Relaxed structures: AgScTe2

The crystal structure of AgScTe2 at 1 GPa was changed from P-4m2 to I-42d or P4/mmm. The composition was held, and the atoms and the lattice relaxed at 1 GPa within each structure's symmetry.

AgScTe2 (I-42d), at 1 GPa, relaxed in PBE (VASP):
{"group": "I-42d", "cell": {"a": 6.444, "c": 12.994}, "sites": [["Ag", "4a", 0, 0, 0], ["Sc", "4b", 0, 0, 0.5], ["Te", "8d", 0.2482, 0.25, 0.625]]}

AgScTe2 (P4/mmm), at 1 GPa, relaxed in PBE (VASP):
{"group": "P4/mmm", "cell": {"a": 4.186, "c": 5.908}, "sites": [["Ag", "1a", 0, 0, 0], ["Sc", "1d", 0.5, 0.5, 0.5], ["Te", "1b", 0, 0, 0.5], ["Te", "1c", 0.5, 0.5, 0]]}
